Relaxed structures: Nb3Ir

In Nb3Ir, one Nb atom in 24 was replaced by Li, Co or Re. All runs used one cell of 32 atoms, in which the atoms and the lattice relaxed.

Li substituting for Nb in Nb3Ir (Pm-3n), 1 in 24, relaxed in r2SCAN:
{"group": "I-4m2", "cell": {"a": 10.268, "c": 10.271}, "sites": [["Ir", "8i", 0, 0.2493, 0.3756], ["Ir", "8i", 0, 0.25, 0.8777], ["Li", "2d", 0, 0.5, 0.75], ["Nb", "2a", 0, 0, 0], ["Nb", "2b", 0, 0, 0.5], ["Nb", "2c", 0, 0.5, 0.25], ["Nb", "4e", 0, 0, 0.2501], ["Nb", "4f", 0, 0.5, 0.0007], ["Nb", "16j", 0.1243, 0.2533, 0.627], ["Nb", "16j", 0.1259, 0.2507, 0.1265]]}

Li substituting for Nb in Nb3Ir (Pm-3n), 1 in 24, relaxed in PBEsol:
{"group": "I-4m2", "cell": {"a": 10.198, "c": 10.19}, "sites": [["Ir", "8i", 0, 0.2493, 0.3759], ["Ir", "8i", 0, 0.2496, 0.8773], ["Li", "2d", 0, 0.5, 0.75], ["Nb", "2a", 0, 0, 0], ["Nb", "2b", 0, 0, 0.5], ["Nb", "2c", 0, 0.5, 0.25], ["Nb", "4e", 0, 0, 0.2501], ["Nb", "4f", 0, 0.5, 0.0003], ["Nb", "16j", 0.1244, 0.2532, 0.6271], ["Nb", "16j", 0.1257, 0.2509, 0.1264]]}

Li substituting for Nb in Nb3Ir (Pm-3n), 1 in 24, relaxed in r2SCAN+rVV10:
{"group": "I-4m2", "cell": {"a": 10.242, "c": 10.242}, "sites": [["Ir", "8i", 0, 0.2492, 0.3757], ["Ir", "8i", 0, 0.25, 0.8776], ["Li", "2d", 0, 0.5, 0.75], ["Nb", "2a", 0, 0, 0], ["Nb", "2b", 0, 0, 0.5], ["Nb", "2c", 0, 0.5, 0.25], ["Nb", "4e", 0, 0, 0.2501], ["Nb", "4f", 0, 0.5, 0.0003], ["Nb", "16j", 0.1243, 0.2533, 0.6271], ["Nb", "16j", 0.1259, 0.2508, 0.1264]]}

Li substituting for Nb in Nb3Ir (Pm-3n), 1 in 24, relaxed in HSE06:
{"group": "I-4m2", "cell": {"a": 10.222, "c": 10.232}, "sites": [["Ir", "8i", 0, 0.2492, 0.3752], ["Ir", "8i", 0, 0.2495, 0.8784], ["Li", "2d", 0, 0.5, 0.75], ["Nb", "2a", 0, 0, 0], ["Nb", "2b", 0, 0, 0.5], ["Nb", "2c", 0, 0.5, 0.25], ["Nb", "4e", 0, 0, 0.25], ["Nb", "4f", 0, 0.5, 0.0013], ["Nb", "16j", 0.124, 0.2534, 0.6272], ["Nb", "16j", 0.1262, 0.2506, 0.1264]]}

Co substituting for Nb in Nb3Ir (Pm-3n), 1 in 24, relaxed in r2SCAN:
{"group": "I-4m2", "cell": {"a": 10.258, "c": 10.234}, "sites": [["Co", "2d", 0, 0.5, 0.75], ["Ir", "8i", 0, 0.2502, 0.8768], ["Ir", "8i", 0, 0.2511, 0.3767], ["Nb", "2a", 0, 0, 0], ["Nb", "2b", 0, 0, 0.5], ["Nb", "2c", 0, 0.5, 0.25], ["Nb", "4e", 0, 0, 0.2507], ["Nb", "4f", 0, 0.5, 0.5091], ["Nb", "16j", 0.125, 0.2536, 0.6268], ["Nb", "16j", 0.1254, 0.2515, 0.1264]]}

Co substituting for Nb in Nb3Ir (Pm-3n), 1 in 24, relaxed in PBEsol:
{"group": "I-4m2", "cell": {"a": 10.186, "c": 10.162}, "sites": [["Co", "2d", 0, 0.5, 0.75], ["Ir", "8i", 0, 0.25, 0.8766], ["Ir", "8i", 0, 0.2509, 0.3767], ["Nb", "2a", 0, 0, 0], ["Nb", "2b", 0, 0, 0.5], ["Nb", "2c", 0, 0.5, 0.25], ["Nb", "4e", 0, 0, 0.2506], ["Nb", "4f", 0, 0.5, 0.509], ["Nb", "16j", 0.125, 0.2537, 0.6268], ["Nb", "16j", 0.1252, 0.2514, 0.1264]]}

Co substituting for Nb in Nb3Ir (Pm-3n), 1 in 24, relaxed in r2SCAN+rVV10:
{"group": "I-4m2", "cell": {"a": 10.232, "c": 10.208}, "sites": [["Co", "2d", 0, 0.5, 0.75], ["Ir", "8i", 0, 0.2503, 0.8767], ["Ir", "8i", 0, 0.251, 0.3767], ["Nb", "2a", 0, 0, 0], ["Nb", "2b", 0, 0, 0.5], ["Nb", "2c", 0, 0.5, 0.25], ["Nb", "4e", 0, 0, 0.2507], ["Nb", "4f", 0, 0.5, 0.5091], ["Nb", "16j", 0.1249, 0.2536, 0.6268], ["Nb", "16j", 0.1254, 0.2514, 0.1263]]}

Co substituting for Nb in Nb3Ir (Pm-3n), 1 in 24, relaxed in HSE06:
{"group": "I-4m2", "cell": {"a": 10.218, "c": 10.188}, "sites": [["Co", "2d", 0, 0.5, 0.75], ["Ir", "8i", 0, 0.2495, 0.8773], ["Ir", "8i", 0, 0.2513, 0.3769], ["Nb", "2a", 0, 0, 0], ["Nb", "2b", 0, 0, 0.5], ["Nb", "2c", 0, 0.5, 0.25], ["Nb", "4e", 0, 0, 0.2508], ["Nb", "4f", 0, 0.5, 0.5086], ["Nb", "16j", 0.125, 0.2536, 0.6268], ["Nb", "16j", 0.1255, 0.2513, 0.1266]]}

Re substituting for Nb in Nb3Ir (Pm-3n), 1 in 24, relaxed in r2SCAN:
{"group": "I-4m2", "cell": {"a": 10.272, "c": 10.283}, "sites": [["Ir", "8i", 0, 0.2498, 0.8772], ["Ir", "8i", 0, 0.2507, 0.376], ["Nb", "2a", 0, 0, 0], ["Nb", "2b", 0, 0, 0.5], ["Nb", "2c", 0, 0.5, 0.25], ["Nb", "4e", 0, 0, 0.2505], ["Nb", "4f", 0, 0.5, 0.5039], ["Nb", "16j", 0.1249, 0.2529, 0.6261], ["Nb", "16j", 0.1252, 0.2503, 0.1257], ["Re", "2d", 0, 0.5, 0.75]]}

Re substituting for Nb in Nb3Ir (Pm-3n), 1 in 24, relaxed in PBEsol:
{"group": "I-4m2", "cell": {"a": 10.198, "c": 10.214}, "sites": [["Ir", "8i", 0, 0.2501, 0.8768], ["Ir", "8i", 0, 0.2506, 0.3757], ["Nb", "2a", 0, 0, 0], ["Nb", "2b", 0, 0, 0.5], ["Nb", "2c", 0, 0.5, 0.25], ["Nb", "4e", 0, 0, 0.2504], ["Nb", "4f", 0, 0.5, 0.5034], ["Nb", "16j", 0.1248, 0.2526, 0.6259], ["Nb", "16j", 0.1252, 0.2501, 0.1257], ["Re", "2d", 0, 0.5, 0.75]]}

Re substituting for Nb in Nb3Ir (Pm-3n), 1 in 24, relaxed in r2SCAN+rVV10:
{"group": "I-4m2", "cell": {"a": 10.245, "c": 10.257}, "sites": [["Ir", "8i", 0, 0.2498, 0.8772], ["Ir", "8i", 0, 0.2507, 0.376], ["Nb", "2a", 0, 0, 0], ["Nb", "2b", 0, 0, 0.5], ["Nb", "2c", 0, 0.5, 0.25], ["Nb", "4e", 0, 0, 0.2505], ["Nb", "4f", 0, 0.5, 0.5038], ["Nb", "16j", 0.1249, 0.2528, 0.6261], ["Nb", "16j", 0.1252, 0.2502, 0.1257], ["Re", "2d", 0, 0.5, 0.75]]}

Re substituting for Nb in Nb3Ir (Pm-3n), 1 in 24, relaxed in HSE06:
{"group": "I-4m2", "cell": {"a": 10.229, "c": 10.237}, "sites": [["Ir", "8i", 0, 0.2492, 0.8779], ["Ir", "8i", 0, 0.2507, 0.3762], ["Nb", "2a", 0, 0, 0], ["Nb", "2b", 0, 0, 0.5], ["Nb", "2c", 0, 0.5, 0.25], ["Nb", "4e", 0, 0, 0.2506], ["Nb", "4f", 0, 0.5, 0.504], ["Nb", "16j", 0.1251, 0.2533, 0.6263], ["Nb", "16j", 0.1252, 0.2504, 0.1257], ["Re", "2d", 0, 0.5, 0.75]]}
